Crystal record: BaCa3MgTe5 (Cm)

This crystal was derived from BaCa4Te5 (C2/m) by replacing 25% of the Ca by Sr in an ordered pattern, then replacing Sr by Mg.

Our DFT code relaxed the cell in PBEsol, with our DFT code's soft PAW datasets, plane waves to 420 eV, Gaussian smearing of 0.02 eV. That geometry also served for the hybrid HSE06 (our DFT code). A copy was also relaxed with the machine-learned potential PET-OMAD-S+D3(BJ).

Computing times, on virtual CPUs of a shared AMD EPYC server
Method | k-points | One run
PBEsol (our DFT code) | 6×6×6 | 3.6 min on 1 CPU
r2SCAN (our DFT code) | 6×6×6 | 77 s on 2 CPUs
HSE06 (our DFT code) | 4×4×4 | 70 s on 4 CPUs
PET-OMAD-S+D3(BJ) | n/a | under 1 s on 1 CPU
One run is the wall time to compute the 10-atom cell from scratch, at fixed geometry with those k-points, plus any analysis of its bands, orbitals and charges, which differs between methods. Semilocal runs correct the energies, forces and stresses of HSE06 (our DFT code) for a coarse k-mesh, and a single run's time leaves them out.

Spin-orbit coupling is left out of the properties listed below, though the crystal holds Te. The HSE06 k-mesh is coarse, which can put its gap about 0.05 eV off.

data_BaCa3MgTe5
_symmetry_space_group_name_H-M 'Cm'
_symmetry_Int_Tables_number 8
_cell_length_a 14.883
_cell_length_b 4.47
_cell_length_c 11.054
_cell_angle_alpha 90
_cell_angle_beta 119.21
_cell_angle_gamma 90
loop_
_atom_site_label
_atom_site_fract_x
_atom_site_fract_y
_atom_site_fract_z
Mg1 0.8 0 0.2082
Ca1 0.1984 0 0.7894
Ca2 0.5985 0 0.3964
Ca3 0.4068 0 0.6027
Te1 0.9968 0 0.4913
Te2 0.7947 0 0.6852
Te3 0.2131 0 0.3093
Te4 0.6115 0 0.8978
Te5 0.3823 0 0.1147
Ba1 0.9978 0 0.0049

Method | Band gap (eV) | Formation energy (eV/atom) | Volume per atom (Å³) | Mean static permittivity
PBEsol | 1.38 | −1.483 | 32.09 | 16.0
HSE06 | 2.19 | n/a | n/a | n/a
PET-OMAD-S+D3(BJ) | n/a | −1.504 | 30.48 | n/a

In PBEsol the gap is indirect; the valence edge is mainly Te p; the conduction edge is mainly Ca d and Ba d. BEEF-vdW in the program VASP disagrees on the volume per atom, giving 34.55 Å³. The hybrid DD-r2SCANH in the program VASP has no result, as it needs a permittivity, and no sound one was reached.

At 0 K, PBEsol finds no imaginary vibration at the zone centre.